Relaxed structures: N2O

Hydrostatic pressure was applied to N2O. The atoms and the lattice relaxed at each pressure.

N2O (Pnma), relaxed in rVV10 (our DFT code):
{"group": "Pnma", "cell": {"a": 5.943, "b": 5.553, "c": 5.417}, "sites": [["N", "4c", 0.1351, 0.25, 0.8847], ["N", "4c", 0.1389, 0.25, 0.0947], ["O", "4c", 0.1416, 0.25, 0.3159]]}

N2O (Pnma), relaxed in r2SCAN+D3(BJ) (our DFT code):
{"group": "Pnma", "cell": {"a": 5.95, "b": 5.568, "c": 5.472}, "sites": [["N", "4c", 0.1289, 0.25, 0.8932], ["N", "4c", 0.1327, 0.25, 0.0988], ["O", "4c", 0.1354, 0.25, 0.3146]]}

N2O (Pnma), relaxed in PBEsol+D3(BJ) (Quantum ESPRESSO):
{"group": "Pnma", "cell": {"a": 6.037, "b": 5.649, "c": 5.528}, "sites": [["N", "4c", 0.1318, 0.25, 0.8879], ["N", "4c", 0.1418, 0.25, 0.0935], ["O", "4c", 0.1511, 0.25, 0.3075]]}

N2O (Pnma), relaxed in LDA (SIESTA):
{"group": "Pnma", "cell": {"a": 5.651, "b": 5.242, "c": 5.16}, "sites": [["N", "4c", 0.1306, 0.25, 0.8672], ["N", "4c", 0.1312, 0.25, 0.0925], ["O", "4c", 0.1309, 0.25, 0.3254]]}

N2O (Pnma), at 1 GPa, relaxed in HSE06+D3 (VASP):
{"group": "Pnma", "cell": {"a": 5.893, "b": 5.519, "c": 5.313}, "sites": [["N", "4c", 0.1379, 0.25, 0.8815], ["N", "4c", 0.139, 0.25, 0.0931], ["O", "4c", 0.1387, 0.25, 0.3164]]}

N2O (Pnma), at 1 GPa, relaxed in rVV10 (our DFT code):
{"group": "Pnma", "cell": {"a": 5.783, "b": 5.353, "c": 5.279}, "sites": [["N", "4c", 0.1352, 0.25, 0.095], ["N", "4c", 0.1358, 0.25, 0.8795], ["O", "4c", 0.1333, 0.25, 0.3218]]}

N2O (Pnma), at 1 GPa, relaxed in r2SCAN+D3(BJ) (our DFT code):
{"group": "Pnma", "cell": {"a": 5.777, "b": 5.348, "c": 5.297}, "sites": [["N", "4c", 0.1311, 0.25, 0.0982], ["N", "4c", 0.1314, 0.25, 0.8859], ["O", "4c", 0.1292, 0.25, 0.321]]}

N2O (Pnma), at 1 GPa, relaxed in PBEsol+D3(BJ) (Quantum ESPRESSO):
{"group": "Pnma", "cell": {"a": 5.79, "b": 5.35, "c": 5.318}, "sites": [["N", "4c", 0.1327, 0.25, 0.8826], ["N", "4c", 0.1342, 0.25, 0.0963], ["O", "4c", 0.1347, 0.25, 0.3189]]}

N2O (Pnma), at 2 GPa, relaxed in rVV10 (our DFT code):
{"group": "Pnma", "cell": {"a": 5.68, "b": 5.23, "c": 5.2}, "sites": [["N", "4c", 0.1332, 0.25, 0.095], ["N", "4c", 0.1358, 0.25, 0.8765], ["O", "4c", 0.1293, 0.25, 0.3251]]}

N2O (Pnma), at 2 GPa, relaxed in r2SCAN+D3(BJ) (our DFT code):
{"group": "Pnma", "cell": {"a": 5.669, "b": 5.221, "c": 5.205}, "sites": [["N", "4c", 0.1301, 0.25, 0.0978], ["N", "4c", 0.1321, 0.25, 0.8819], ["O", "4c", 0.1264, 0.25, 0.3244]]}

N2O (Pnma), at 2 GPa, relaxed in PBEsol+D3(BJ) (Quantum ESPRESSO):
{"group": "Pnma", "cell": {"a": 5.656, "b": 5.203, "c": 5.215}, "sites": [["N", "4c", 0.132, 0.25, 0.0964], ["N", "4c", 0.1331, 0.25, 0.8785], ["O", "4c", 0.1298, 0.25, 0.3232]]}

N2O (Pnma), at 4 GPa, relaxed in rVV10 (our DFT code):
{"group": "Pnma", "cell": {"a": 5.538, "b": 5.069, "c": 5.1}, "sites": [["N", "4c", 0.1311, 0.25, 0.0949], ["N", "4c", 0.1359, 0.25, 0.8723], ["O", "4c", 0.1249, 0.25, 0.3293]]}

N2O (Pnma), at 4 GPa, relaxed in r2SCAN+D3(BJ) (our DFT code):
{"group": "Pnma", "cell": {"a": 5.522, "b": 5.054, "c": 5.094}, "sites": [["N", "4c", 0.1288, 0.25, 0.0973], ["N", "4c", 0.1333, 0.25, 0.8769], ["O", "4c", 0.1224, 0.25, 0.3286]]}

N2O (Pnma), at 4 GPa, relaxed in PBEsol+D3(BJ) (Quantum ESPRESSO):
{"group": "Pnma", "cell": {"a": 5.49, "b": 5.02, "c": 5.096}, "sites": [["N", "4c", 0.1293, 0.25, 0.0965], ["N", "4c", 0.1336, 0.25, 0.8737], ["O", "4c", 0.1236, 0.25, 0.3284]]}

N2O (Pnma), at 4 GPa, relaxed in LDA (SIESTA):
{"group": "Pnma", "cell": {"a": 5.341, "b": 4.907, "c": 5.006}, "sites": [["N", "4c", 0.1275, 0.25, 0.0947], ["N", "4c", 0.1327, 0.25, 0.863], ["O", "4c", 0.1212, 0.25, 0.3342]]}
